Relaxed structures: CuInS2

In CuInS2, a fraction x of the S atoms was replaced by Te. Every composition used one cell of 8 atoms with 4 of these sites, and the atoms and the lattice relaxed.

CuInS2 (I-42d), relaxed in optPBE-vdW (VASP):
{"group": "I-42d", "cell": {"a": 5.607, "c": 11.297}, "sites": [["Cu", "4a", 0, 0, 0], ["In", "4b", 0, 0, 0.5], ["S", "8d", 0.2215, 0.75, 0.125]]}

Cu2In2TeS3 (C2), relaxed in HSE06 (VASP):
{"group": "C2", "cell": {"a": 12.814, "b": 5.723, "c": 5.707, "beta": 116.29}, "sites": [["Cu", "4c", 0.1378, 0.8934, 0.8614], ["In", "4c", 0.1292, 0.3559, 0.3932], ["S", "2b", 0, 0.0986, 0.5], ["S", "4c", 0.2499, 0.1213, 0.234], ["Te", "2a", 0, 0.6603, 0]]}

Cu2In2TeS3 (C2), relaxed in PBEsol (Quantum ESPRESSO):
{"group": "C2", "cell": {"a": 12.664, "b": 5.663, "c": 5.628, "beta": 116.11}, "sites": [["Cu", "4c", 0.1391, 0.8538, 0.9184], ["In", "4c", 0.1297, 0.3967, 0.3649], ["S", "2a", 0, 0.6625, 0], ["S", "4c", 0.2497, 0.1273, 0.2213], ["Te", "2b", 0, 0.0818, 0.5]]}

Cu2In2TeS3 (C2), relaxed in optPBE-vdW (VASP):
{"group": "C2", "cell": {"a": 12.987, "b": 5.794, "c": 5.773, "beta": 116.29}, "sites": [["Cu", "4c", 0.1385, 0.8557, 0.916], ["In", "4c", 0.1291, 0.3951, 0.3654], ["S", "2a", 0, 0.6588, 0], ["S", "4c", 0.2498, 0.1279, 0.2255], ["Te", "2b", 0, 0.0839, 0.5]]}

CuInTeS (Cc), relaxed in HSE06 (VASP):
{"group": "Cc", "cell": {"a": 8.348, "b": 8.349, "c": 7.223, "beta": 125.0}, "sites": [["Cu", "4a", 0.1048, 0.1523, 0.5002], ["In", "4a", 0.1449, 0.3889, 0.9997], ["S", "4a", 0.2626, 0.3665, 0.7494], ["Te", "4a", 0.2377, 0.1093, 0.2508]]}

CuInTeS (Cc), relaxed in PBEsol (Quantum ESPRESSO):
{"group": "Cc", "cell": {"a": 8.233, "b": 8.239, "c": 7.135, "beta": 125.12}, "sites": [["Cu", "4a", 0.1023, 0.0948, 0.5], ["In", "4a", 0.1473, 0.3614, 0], ["S", "4a", 0.019, 0.1106, 0.7516], ["Te", "4a", 0.4814, 0.1454, 0.7484]]}

CuInTeS (Cc), relaxed in optPBE-vdW (VASP):
{"group": "Cc", "cell": {"a": 8.432, "b": 8.44, "c": 7.316, "beta": 125.17}, "sites": [["Cu", "4a", 0.1039, 0.1541, 0.5], ["In", "4a", 0.1459, 0.3879, 0], ["S", "4a", 0.2661, 0.3625, 0.7487], ["Te", "4a", 0.2342, 0.1056, 0.2513]]}

Cu2In2Te3S (C2), relaxed in HSE06 (VASP):
{"group": "C2", "cell": {"a": 13.541, "b": 6.067, "c": 6.073, "beta": 116.29}, "sites": [["Cu", "4c", 0.1132, 0.1038, 0.3351], ["In", "4c", 0.1206, 0.6454, 0.8842], ["S", "2a", 0, 0.8917, 0], ["Te", "2b", 0, 0.3517, 0.5], ["Te", "4c", 0.2493, 0.3791, 0.2834]]}

Cu2In2Te3S (C2), relaxed in PBEsol (Quantum ESPRESSO):
{"group": "C2", "cell": {"a": 13.43, "b": 5.998, "c": 6.019, "beta": 116.46}, "sites": [["Cu", "4c", 0.1121, 0.1021, 0.3319], ["In", "4c", 0.1205, 0.6471, 0.8839], ["S", "2a", 0, 0.9016, 0], ["Te", "2b", 0, 0.3423, 0.5], ["Te", "4c", 0.249, 0.3788, 0.2913]]}

Cu2In2Te3S (C2), relaxed in optPBE-vdW (VASP):
{"group": "C2", "cell": {"a": 13.753, "b": 6.145, "c": 6.157, "beta": 116.38}, "sites": [["Cu", "4c", 0.1126, 0.1035, 0.3327], ["In", "4c", 0.1207, 0.6458, 0.8833], ["S", "2a", 0, 0.8988, 0], ["Te", "2b", 0, 0.3441, 0.5], ["Te", "4c", 0.2491, 0.3792, 0.2894]]}

CuInTe2 (I-42d), relaxed in HSE06 (VASP):
{"group": "I-42d", "cell": {"a": 6.246, "c": 12.537}, "sites": [["Cu", "4a", 0, 0, 0], ["In", "4b", 0, 0, 0.5], ["Te", "8d", 0.222, 0.75, 0.125]]}

CuInTe2 (I-42d), relaxed in optPBE-vdW (VASP):
{"group": "I-42d", "cell": {"a": 6.327, "c": 12.709}, "sites": [["Cu", "4a", 0, 0, 0], ["In", "4b", 0, 0, 0.5], ["Te", "8d", 0.2156, 0.75, 0.125]]}
